Monoclinic SnBiSe2 from first principles

This crystal was derived from SnSbSe2 (P21/m) by replacing Sb by Bi.

Structure relaxed by PBEsol in the program GPAW. Also run on that structure: the hybrid HSE06 (VASP). Relaxed separately: the machine-learned potential SevenNet-l3i5.

Computing times, on virtual CPUs of a shared Intel Xeon server
Method | k-points | One run
PBEsol (GPAW) | 9×10×4 | 2.1 min on 8 CPUs
OFR2 (VASP) | 9×10×4 | not given
HSE06 (VASP) | 8×8×4 | not given
SevenNet-l3i5 | n/a | under 1 s on 1 CPU
One run is the wall time to compute the 8-atom cell from scratch, at fixed geometry with those k-points, plus any analysis of its bands, orbitals and charges, which differs between methods. HSE06 (VASP) takes its exact exchange from every second k-point along each axis.

The cell's proportions changed by 27% as it relaxed. HSE06 tends to make a metal's bands too wide and its moments too large, so a GGA is often nearer to measurement. The density of states is a broadened average over interpolated bands, and can be 20% or more from the value at the Fermi level itself.

Property | PBEsol | HSE06 | SevenNet-l3i5
Formation energy (eV/atom) | −0.317 | n/a | −0.317
Volume per atom (Å³) | 26.68 | n/a | 27.93
Density of states at E_F (states/eV per atom) | 0.31 | 0.23 | n/a

It has no band gap in PBEsol, and the states at the Fermi level are mainly Bi p and Se p. It has none in HSE06 either. r2SCAN in the program VASP has no result, as its relaxation didn't settle in 14 steps. r2SCAN in the program GPAW has no result, as its relaxation didn't settle in 14 steps.

At 0 K, SevenNet-l3i5 finds it unstable, with imaginary vibration at the zone centre (down to 63i cm⁻¹).

The crystal is monoclinic, P21/m (No. 11), with a = 4.360 Å, b = 4.161 Å, c = 11.878 Å, β = 97.9°. Its sites are Se 2e (0.156, 1/4, 0.6302), 2e (0.305, 1/4, 0.1303); Sn 2e (0.232, 1/4, 0.8779); Bi 2e (0.328, 1/4, 0.3915).